Relaxed structures: Ag5SbO4Se

In Ag5SbO4Se, every Se atom was replaced by S or Te. Each began in the structure of Ag5SbO4Se, and the atoms and the lattice relaxed within its symmetry.

Ag5SbO4S (P4/nmm), relaxed in PBEsol (VASP):
{"group": "P4/nmm", "origin": 2, "cell": {"a": 7.127, "c": 7.081}, "sites": [["Ag", "2c", 0.25, 0.25, 0.9823], ["Ag", "8j", 0.0425, 0.0425, 0.6945], ["O", "8i", 0.0346, 0.75, 0.8393], ["S", "2c", 0.25, 0.25, 0.5242], ["Sb", "2a", 0.25, 0.75, 0]]}

Ag5SbO4Te (P4/nmm), relaxed in PBEsol (VASP):
{"group": "P4/nmm", "origin": 2, "cell": {"a": 7.244, "c": 7.232}, "sites": [["Ag", "2c", 0.25, 0.25, 0.9631], ["Ag", "8j", 0.0326, 0.0326, 0.6978], ["O", "8i", 0.0326, 0.75, 0.8505], ["Sb", "2a", 0.25, 0.75, 0], ["Te", "2c", 0.25, 0.25, 0.4984]]}

Ag5SbO4S (P4/nmm), held on the lattice of Ag5SbO4Se, relaxed in r2SCAN (VASP):
{"group": "P4/nmm", "origin": 2, "cell": {"a": 7.24, "c": 7.265}, "sites": [["Ag", "2c", 0.25, 0.25, 0.986], ["Ag", "8j", 0.0402, 0.0402, 0.6967], ["O", "8i", 0.0391, 0.75, 0.8451], ["S", "2c", 0.25, 0.25, 0.5337], ["Sb", "2a", 0.25, 0.75, 0]]}

Ag5SbO4S (P4/nmm), held on the lattice of Ag5SbO4Se, relaxed in PBEsol (VASP):
{"group": "P4/nmm", "origin": 2, "cell": {"a": 7.15, "c": 7.162}, "sites": [["Ag", "2c", 0.25, 0.25, 0.9827], ["Ag", "8j", 0.0421, 0.0421, 0.6958], ["O", "8i", 0.0352, 0.75, 0.8407], ["S", "2c", 0.25, 0.25, 0.5287], ["Sb", "2a", 0.25, 0.75, 0]]}
